Relaxed structures: Fe2CoPd3Ni2

In Fe2CoPd3Ni2, every Co atom was replaced by Mn or Pt. Each began in the structure of Fe2CoPd3Ni2, and the atoms and the lattice relaxed within its symmetry.

Fe2MnPd3Ni2 (Amm2), spin-polarized, not the ground state, relaxed in vdW-DF2 (SIESTA):
{"group": "Amm2", "cell": {"a": 3.947, "b": 7.93, "c": 7.531}, "sites": [["Fe", "4d", 0, 0.2142, 0.2455], ["Mn", "2b", 0.5, 0, 0.7587], ["Ni", "2a", 0, 0, 0.9917], ["Ni", "2b", 0.5, 0, 0.2434], ["Pd", "2a", 0, 0, 0.5218], ["Pd", "4e", 0.5, 0.2442, 0.9967]]}

Fe2PtPd3Ni2 (Amm2), spin-polarized, relaxed in vdW-DF2 (SIESTA):
{"group": "Amm2", "cell": {"a": 3.796, "b": 7.936, "c": 7.933}, "sites": [["Fe", "4d", 0, 0.241, 0.2467], ["Ni", "2a", 0, 0, 0.0182], ["Ni", "2b", 0.5, 0, 0.2431], ["Pd", "2a", 0, 0, 0.4826], ["Pd", "4e", 0.5, 0.2423, 0.0035], ["Pt", "2b", 0.5, 0, 0.7558]]}

Fe2PtPd3Ni2 (Amm2), held on the lattice of Fe2CoPd3Ni2, spin-polarized, relaxed in PBEsol (VASP):
{"group": "Amm2", "cell": {"a": 3.67, "b": 7.321, "c": 7.361}, "sites": [["Fe", "4d", 0, 0.243, 0.2478], ["Ni", "2a", 0, 0, 0.0087], ["Ni", "2b", 0.5, 0, 0.2469], ["Pd", "2a", 0, 0, 0.4891], ["Pd", "4e", 0.5, 0.2434, 0.0031], ["Pt", "2b", 0.5, 0, 0.7536]]}

Fe2PtPd3Ni2 (Amm2), held on the lattice of Fe2CoPd3Ni2, spin-polarized, relaxed in vdW-DF2 (SIESTA):
{"group": "Amm2", "cell": {"a": 3.809, "b": 7.717, "c": 7.713}, "sites": [["Fe", "4d", 0, 0.2425, 0.2468], ["Ni", "2a", 0, 0, 0.0146], ["Ni", "2b", 0.5, 0, 0.2443], ["Pd", "2a", 0, 0, 0.4853], ["Pd", "4e", 0.5, 0.2434, 0.0035], ["Pt", "2b", 0.5, 0, 0.7552]]}
